Relaxed structures: Hf3Si2

One point defect at a time was put into Hf3Si2: Si vacancy; Hf vacancy (6-fold site). The perfect cell has 30 atoms. Its lattice was held, and the atoms relaxed.

A neutral Si vacancy in Hf3Si2 (P4/mbm), 30-atom cell, relaxed in r2SCAN (VASP):
{"group": "Amm2", "cell": {"a": 10.976, "b": 9.889, "c": 9.889}, "sites": [["Hf", "2b", 0.5, 0, 0.3257], ["Hf", "2b", 0.5, 0, 0.6735], ["Hf", "4c", 0.166, 0, 0.6726], ["Hf", "4c", 0.1674, 0, 0.3299], ["Hf", "4d", 0, 0.2474, 0.2513], ["Hf", "4e", 0.5, 0.1726, 0.9992], ["Hf", "8f", 0.1653, 0.1732, 0.9983], ["Hf", "8f", 0.3303, 0.2494, 0.2503], ["Si", "2a", 0, 0, 0.8773], ["Si", "4c", 0.3305, 0, 0.1232], ["Si", "4c", 0.3326, 0, 0.8752], ["Si", "4d", 0, 0.1237, 0.5013], ["Si", "8f", 0.333, 0.1243, 0.5]]}

A neutral Si vacancy in Hf3Si2 (P4/mbm), 30-atom cell, relaxed in PBEsol (VASP):
{"group": "Amm2", "cell": {"a": 10.822, "b": 9.867, "c": 9.867}, "sites": [["Hf", "2b", 0.5, 0, 0.3253], ["Hf", "2b", 0.5, 0, 0.6737], ["Hf", "4c", 0.166, 0, 0.6732], ["Hf", "4c", 0.1667, 0, 0.3278], ["Hf", "4d", 0, 0.2477, 0.2514], ["Hf", "4e", 0.5, 0.1734, 0.9989], ["Hf", "8f", 0.165, 0.1733, 0.9991], ["Hf", "8f", 0.3303, 0.2494, 0.2505], ["Si", "2a", 0, 0, 0.878], ["Si", "4c", 0.331, 0, 0.1231], ["Si", "4c", 0.3325, 0, 0.8754], ["Si", "4d", 0, 0.1235, 0.5012], ["Si", "8f", 0.3326, 0.124, 0.4998]]}

A neutral Hf vacancy (6-fold site) in Hf3Si2 (P4/mbm), 30-atom cell, relaxed in r2SCAN (VASP):
{"group": "Amm2", "cell": {"a": 10.976, "b": 9.889, "c": 9.889}, "sites": [["Hf", "2b", 0.5, 0, 0.8247], ["Hf", "4c", 0.1662, 0, 0.1738], ["Hf", "4c", 0.1667, 0, 0.8274], ["Hf", "4d", 0, 0.2497, 0.2504], ["Hf", "4e", 0.5, 0.1728, 0.5011], ["Hf", "8f", 0.1683, 0.1738, 0.4997], ["Hf", "8f", 0.3344, 0.2494, 0.25], ["Si", "2a", 0, 0, 0.3764], ["Si", "2a", 0, 0, 0.6236], ["Si", "4c", 0.3316, 0, 0.6226], ["Si", "4c", 0.3371, 0, 0.3731], ["Si", "4d", 0, 0.124, 0.0016], ["Si", "8f", 0.3341, 0.123, 0.0007]]}

A neutral Hf vacancy (6-fold site) in Hf3Si2 (P4/mbm), 30-atom cell, relaxed in PBEsol (VASP):
{"group": "Amm2", "cell": {"a": 10.822, "b": 9.867, "c": 9.867}, "sites": [["Hf", "2b", 0.5, 0, 0.8228], ["Hf", "4c", 0.1667, 0, 0.1747], ["Hf", "4c", 0.167, 0, 0.8271], ["Hf", "4d", 0, 0.2498, 0.2503], ["Hf", "4e", 0.5, 0.1738, 0.5015], ["Hf", "8f", 0.1685, 0.1744, 0.4993], ["Hf", "8f", 0.3349, 0.25, 0.7504], ["Si", "2a", 0, 0, 0.3766], ["Si", "2a", 0, 0, 0.6237], ["Si", "4c", 0.3314, 0, 0.6221], ["Si", "4c", 0.34, 0, 0.3713], ["Si", "4d", 0, 0.1241, 0.0019], ["Si", "8f", 0.3349, 0.1228, 0.0016]]}
